Relaxed structures: V3PdZn8

In V3PdZn8, every Zn atom was replaced by Cd or Hg. Each began in the structure of V3PdZn8, and the atoms and the lattice relaxed within its symmetry.

V3PdHg8 (P4/mmm), spin-polarized, relaxed in PBE:
{"group": "P4/mmm", "cell": {"a": 4.332, "c": 12.879}, "sites": [["Hg", "2e", 0, 0.5, 0.5], ["Hg", "2h", 0.5, 0.5, 0.324], ["Hg", "4i", 0, 0.5, 0.1533], ["Pd", "1c", 0.5, 0.5, 0], ["V", "1a", 0, 0, 0], ["V", "2g", 0, 0, 0.3321]]}

V3PdHg8 (P4/mmm), held on the lattice of V3PdZn8, spin-polarized, relaxed in PBE:
{"group": "P4/mmm", "cell": {"a": 3.828, "c": 11.685}, "sites": [["Hg", "2e", 0, 0.5, 0.5], ["Hg", "2h", 0.5, 0.5, 0.3295], ["Hg", "4i", 0, 0.5, 0.1604], ["Pd", "1c", 0.5, 0.5, 0], ["V", "1a", 0, 0, 0], ["V", "2g", 0, 0, 0.3327]]}
